Relaxed structures: ZrTiSi

The crystal structure of ZrTiSi was changed from P-62m to I4/mmm or P4/nmm. The composition was held, and the atoms and the lattice relaxed within each structure's symmetry.

ZrTiSi (P-62m), relaxed in r2SCAN-L (VASP):
{"group": "P-62m", "cell": {"a": 7.016, "c": 3.705}, "sites": [["Si", "1a", 0, 0, 0], ["Si", "2d", "1/3", "2/3", 0.5], ["Ti", "3g", 0, 0.2477, 0.5], ["Zr", "3f", 0, 0.5937, 0]]}

ZrTiSi (P4/nmm), relaxed in r2SCAN-L (VASP):
{"group": "P4/nmm", "origin": 2, "cell": {"a": 3.796, "c": 7.32}, "sites": [["Si", "2c", 0.25, 0.25, 0.2574], ["Ti", "2a", 0.25, 0.75, 0], ["Zr", "2c", 0.25, 0.25, 0.643]]}
